Relaxed structures: HfZr4Se10

Sheets with different numbers of layers were taken from layered HfZr4Se10, stacked as in the bulk. Each sheet stands free in vacuum, and its atoms and in-plane lattice relaxed.

A sheet of HfZr4Se10 (C2/m), 1 layer, relaxed in HSE06+D3 (VASP):
15
Lattice="3.7778 0 0 -1.8889 16.3342 0 0 0 16.1982" pbc="T T F"
Se 1.889 1.062 6.542
Se 0 4.349 6.527
Se 1.889 7.624 6.532
Se 0 10.898 6.537
Se 1.889 14.175 6.543
Hf 0 0 8.099
Zr 1.889 3.256 8.091
Zr 0 6.53 8.096
Zr 1.889 9.804 8.102
Zr 0 13.078 8.107
Se 0 2.159 9.655
Se 1.889 5.436 9.661
Se 0 8.71 9.666
Se 1.889 11.985 9.672
Se 0 15.272 9.656

A sheet of HfZr4Se10 (C2/m), 1 layer, relaxed in rVV10 (our DFT code):
15
Lattice="3.8267 0 0 -1.9133 16.5243 0 0 0 16.1982" pbc="T T F"
Se 1.913 1.079 6.512
Se 0 4.401 6.5
Se 1.913 7.713 6.504
Se 0 11.023 6.509
Se 1.913 14.336 6.514
Hf 0 0 8.099
Zr 1.913 3.298 8.093
Zr 0 6.607 8.096
Zr 1.913 9.917 8.103
Zr 0 13.226 8.105
Se 0 2.188 9.684
Se 1.913 5.502 9.689
Se 0 8.812 9.694
Se 1.913 12.123 9.699
Se 0 15.446 9.686

A sheet of HfZr4Se10 (C2/m), 1 layer, relaxed in r2SCAN+D3(BJ) (our DFT code):
15
Lattice="3.793 0 0 -1.8965 16.3921 0 0 0 16.1982" pbc="T T F"
Se 1.897 1.067 6.542
Se 0 4.365 6.527
Se 1.897 7.651 6.533
Se 0 10.937 6.537
Se 1.897 14.225 6.544
Hf 0 0 8.099
Zr 1.897 3.269 8.091
Zr 0 6.553 8.096
Zr 1.897 9.839 8.102
Zr 0 13.123 8.107
Se 0 2.167 9.655
Se 1.897 5.455 9.661
Se 0 8.741 9.665
Se 1.897 12.027 9.671
Se 0 15.326 9.656

A sheet of HfZr4Se10 (C2/m), 1 layer, relaxed in r2SCAN+D3(BJ)-ATM (our DFT code):
15
Lattice="3.794 0 0 -1.897 16.3965 0 0 0 16.1982" pbc="T T F"
Se 1.897 1.067 6.543
Se 0 4.366 6.528
Se 1.897 7.653 6.534
Se 0 10.94 6.538
Se 1.897 14.229 6.545
Hf 0 0 8.099
Zr 1.897 3.27 8.091
Zr 0 6.555 8.096
Zr 1.897 9.841 8.102
Zr 0 13.126 8.107
Se 0 2.168 9.654
Se 1.897 5.457 9.66
Se 0 8.743 9.665
Se 1.897 12.03 9.67
Se 0 15.33 9.656

A sheet of HfZr4Se10 (C2/m), 2 layers, relaxed in HSE06+D3 (VASP):
30
Lattice="3.7728 0 0 -1.8864 16.3129 0 0 0 22.3782" pbc="T T F"
Se 1.886 1.062 6.474
Se 0 4.342 6.461
Se 1.886 7.611 6.464
Se 0 10.882 6.464
Se 1.886 14.157 6.47
Hf 0 -0.001 8.03
Zr 1.886 3.252 8.028
Zr 0 6.521 8.031
Zr 1.886 9.791 8.032
Zr 0 13.059 8.034
Se 0 2.153 9.589
Se 1.886 5.429 9.596
Se 0 8.7 9.597
Se 1.886 11.969 9.598
Se 0 15.249 9.585
Se 1.886 1.082 12.78
Se 0 4.351 12.782
Se 1.886 7.623 12.782
Se 0 10.898 12.789
Se 1.886 14.116 12.794
Zr 1.886 3.261 14.347
Zr 0 6.531 14.347
Hf 0 13.053 14.348
Zr 1.886 16.305 14.344
Zr 1.886 9.8 14.351
Se 0 2.17 15.914
Se 1.886 5.441 15.914
Se 0 8.71 15.917
Se 1.886 11.99 15.904
Se 0 15.208 15.908

A sheet of HfZr4Se10 (C2/m), 2 layers, relaxed in rVV10 (our DFT code):
30
Lattice="3.825 0 0 -1.9125 16.5159 0 0 0 22.3782" pbc="T T F"
Se 1.912 1.079 6.504
Se 0 4.397 6.493
Se 1.912 7.706 6.494
Se 0 11.015 6.494
Se 1.912 14.33 6.499
Hf 0 -0.001 8.088
Zr 1.912 3.297 8.089
Zr 0 6.604 8.089
Zr 1.912 9.912 8.09
Zr 0 13.218 8.091
Se 0 2.185 9.68
Se 1.912 5.5 9.686
Se 0 8.809 9.686
Se 1.912 12.117 9.687
Se 0 15.434 9.676
Se 1.912 1.097 12.691
Se 0 4.405 12.692
Se 1.912 7.714 12.692
Se 0 11.029 12.698
Se 1.912 14.296 12.702
Zr 1.912 3.301 14.288
Zr 0 6.61 14.29
Zr 1.912 9.916 14.29
Hf 0 13.215 14.29
Zr 1.912 16.512 14.287
Se 0 2.199 15.884
Se 1.912 5.508 15.884
Se 0 8.816 15.885
Se 1.912 12.135 15.874
Se 0 15.4 15.879

A sheet of HfZr4Se10 (C2/m), 2 layers, relaxed in r2SCAN+D3(BJ) (our DFT code):
30
Lattice="3.7883 0 0 -1.8942 16.3716 0 0 0 22.3782" pbc="T T F"
Se 1.894 1.068 6.535
Se 0 4.359 6.524
Se 1.894 7.639 6.526
Se 0 10.921 6.525
Se 1.894 14.208 6.531
Hf 0 -0.001 8.09
Zr 1.894 3.266 8.091
Zr 0 6.546 8.093
Zr 1.894 9.826 8.093
Zr 0 13.106 8.095
Se 0 15.303 9.647
Se 0 2.162 9.652
Se 1.894 5.45 9.659
Se 0 8.732 9.659
Se 1.894 12.012 9.659
Se 1.894 1.086 12.719
Se 0 4.366 12.719
Se 1.894 7.649 12.719
Se 0 10.937 12.727
Se 1.894 14.167 12.732
Zr 1.894 3.272 14.285
Zr 0 6.553 14.285
Zr 1.894 9.833 14.287
Hf 0 13.1 14.288
Zr 1.894 16.364 14.283
Se 1.894 12.031 15.843
Se 0 15.262 15.848
Se 0 2.177 15.853
Se 1.894 5.46 15.852
Se 0 8.74 15.854

A sheet of HfZr4Se10 (C2/m), 2 layers, relaxed in r2SCAN+D3(BJ)-ATM (our DFT code):
30
Lattice="3.7914 0 0 -1.8957 16.3848 0 0 0 22.3782" pbc="T T F"
Se 1.896 1.068 6.519
Se 0 4.362 6.508
Se 1.896 7.645 6.51
Se 0 10.929 6.51
Se 1.896 14.219 6.515
Hf 0 -0.002 8.073
Zr 1.896 3.268 8.074
Zr 0 6.55 8.076
Zr 1.896 9.834 8.077
Zr 0 13.116 8.079
Se 0 2.163 9.633
Se 1.896 5.453 9.641
Se 0 8.739 9.642
Se 1.896 12.022 9.642
Se 0 15.315 9.629
Se 1.896 1.087 12.736
Se 0 4.37 12.737
Se 1.896 7.656 12.737
Se 0 10.946 12.745
Se 1.896 14.178 12.749
Zr 1.896 3.275 14.302
Zr 0 6.559 14.302
Zr 1.896 9.841 14.305
Hf 0 13.111 14.305
Zr 1.896 16.378 14.299
Se 0 2.18 15.868
Se 1.896 5.464 15.868
Se 0 8.747 15.87
Se 1.896 12.041 15.859
Se 0 15.275 15.863
